Relaxed structures: PbTiO2S

Hydrostatic pressure was applied to PbTiO2S. The atoms and the lattice relaxed at each pressure.

PbTiO2S (P4/mmm), unstable to distortion according to a learned potential, relaxed in PBEsol (GPAW):
{"group": "P4/mmm", "cell": {"a": 3.928, "c": 4.897}, "sites": [["O", "2f", 0, 0.5, 0], ["Pb", "1d", 0.5, 0.5, 0.5], ["S", "1b", 0, 0, 0.5], ["Ti", "1a", 0, 0, 0]]}

PbTiO2S (P4/mmm), at 2.5 GPa, relaxed in PBEsol (GPAW):
{"group": "P4/mmm", "cell": {"a": 3.909, "c": 4.846}, "sites": [["O", "2f", 0, 0.5, 0], ["Pb", "1d", 0.5, 0.5, 0.5], ["S", "1b", 0, 0, 0.5], ["Ti", "1a", 0, 0, 0]]}

PbTiO2S (P4/mmm), at 5 GPa, relaxed in PBEsol (GPAW):
{"group": "P4/mmm", "cell": {"a": 3.892, "c": 4.801}, "sites": [["O", "2f", 0, 0.5, 0], ["Pb", "1d", 0.5, 0.5, 0.5], ["S", "1b", 0, 0, 0.5], ["Ti", "1a", 0, 0, 0]]}

PbTiO2S (P4/mmm), at 7.5 GPa, relaxed in PBEsol (GPAW):
{"group": "P4/mmm", "cell": {"a": 3.877, "c": 4.762}, "sites": [["O", "2f", 0, 0.5, 0], ["Pb", "1d", 0.5, 0.5, 0.5], ["S", "1b", 0, 0, 0.5], ["Ti", "1a", 0, 0, 0]]}
